Relaxed structures: Cu8Si

In Cu8Si, every Cu atom was replaced by Li, Zn or Ag. Each began in the structure of Cu8Si, and the atoms and the lattice relaxed within its symmetry.

Cu8Si (I4/mmm), relaxed in r2SCAN (VASP):
{"group": "I4/mmm", "cell": {"a": 7.58, "c": 3.62}, "sites": [["Cu", "8h", 0.1649, 0.1649, 0.5], ["Cu", "8i", 0, 0.332, 0], ["Si", "2a", 0, 0, 0]]}

Cu8Si (I4/mmm), relaxed in PBEsol (VASP):
{"group": "I4/mmm", "cell": {"a": 7.562, "c": 3.603}, "sites": [["Cu", "8h", 0.1652, 0.1652, 0.5], ["Cu", "8i", 0, 0.3323, 0], ["Si", "2a", 0, 0, 0]]}

Li8Si (I4/mmm), relaxed in PBEsol (VASP):
{"group": "I4/mmm", "cell": {"a": 8.367, "c": 4.38}, "sites": [["Li", "8h", 0.1513, 0.1513, 0.5], ["Li", "8i", 0, 0.3155, 0], ["Si", "2a", 0, 0, 0]]}

Zn8Si (I4/mmm), unstable to distortion according to a learned potential, relaxed in PBEsol (VASP):
{"group": "I4/mmm", "cell": {"a": 8.218, "c": 3.826}, "sites": [["Si", "2a", 0, 0, 0], ["Zn", "8h", 0.1675, 0.1675, 0.5], ["Zn", "8i", 0, 0.3347, 0]]}

Zn8Si (I4/mmm), held on the lattice of Cu8Si, relaxed in r2SCAN (VASP):
{"group": "I4/mmm", "cell": {"a": 7.579, "c": 3.62}, "sites": [["Si", "2a", 0, 0, 0], ["Zn", "8h", 0.1669, 0.1669, 0.5], ["Zn", "8i", 0, 0.3339, 0]]}

Zn8Si (I4/mmm), held on the lattice of Cu8Si, relaxed in PBEsol (VASP):
{"group": "I4/mmm", "cell": {"a": 7.562, "c": 3.603}, "sites": [["Si", "2a", 0, 0, 0], ["Zn", "8h", 0.1672, 0.1672, 0.5], ["Zn", "8i", 0, 0.3342, 0]]}
